Trigonal Sr3Mg2Li2As4 from first principles

Sr3Mg2Li2As4 was derived from Sr3Mg2Cu2As4 (P-3m1) by replacing Cu by Li.

We optimised the atoms and lattice with plane-wave HSE06 in VASP, keeping the symmetry. For comparison we relaxed it with r2SCAN (VASP) and the machine-learned potential PET-OMat-S+D3(BJ).

Computing times, on virtual CPUs of a shared Intel Xeon server
Method | k-points | One run
HSE06 (VASP) | 4×4×1 | 3.3 min on 4 CPUs
r2SCAN (VASP) | 6×6×2 | 5 min on 2 CPUs
r2SCAN+rVV10 (VASP) | 6×6×2 | 6.1 min on 16 CPUs
r2SCAN0 (VASP) | 4×4×1 | 84 s on 6 CPUs
PET-OMat-S+D3(BJ) | n/a | under 1 s on 1 CPU
One run is the wall time to compute the 11-atom cell from scratch, at fixed geometry with those k-points, plus any analysis of its bands, orbitals and charges, which differs between methods. Semilocal runs correct the energies, forces and stresses of HSE06 (VASP) for a coarse k-mesh, and a single run's time leaves them out.

The HSE06 k-mesh is coarse, which can put its gap about 0.05 eV off.

data_Sr3Mg2Li2As4
_symmetry_space_group_name_H-M 'P-3m1'
_symmetry_Int_Tables_number 164
_cell_length_a 4.445
_cell_length_b 4.445
_cell_length_c 15.597
_cell_angle_alpha 90
_cell_angle_beta 90
_cell_angle_gamma 120
loop_
_atom_site_label
_atom_site_fract_x
_atom_site_fract_y
_atom_site_fract_z
Mg1 0.3333 0.6667 0.4389
Li1 0.6667 0.3333 0.1309
As1 0.3333 0.6667 0.1316
As2 0.6667 0.3333 0.3875
Sr1 0 0 0
Sr2 0 0 0.2642

Property | HSE06 | r2SCAN | PET-OMat-S+D3(BJ)
Band gap (eV) | 1.75 | 1.49 | n/a
Formation energy (eV/atom) | −1.135 | −1.195 | −1.018
Volume per atom (Å³) | 24.26 | 24.29 | 23.52
Bulk modulus (GPa) | n/a | n/a | 47
Harmonic-mean electron mass (m_e) | 0.385 | 0.406 | n/a
Harmonic-mean hole mass (m_e) | 0.32 | 0.35 | n/a

In HSE06 the gap is indirect; the valence edge is mainly As p. r2SCAN0 typically makes a semiconductor's gap 0.7 eV too wide. The hybrid r2SCAN0 in the program VASP disagrees on the band gap, giving 2.64 eV. PBEsol in the program VASP disagrees on the band gap, giving 1.02 eV.

At 0 K, PET-OMat-S+D3(BJ) finds no imaginary vibration in a supercell of 44 atoms.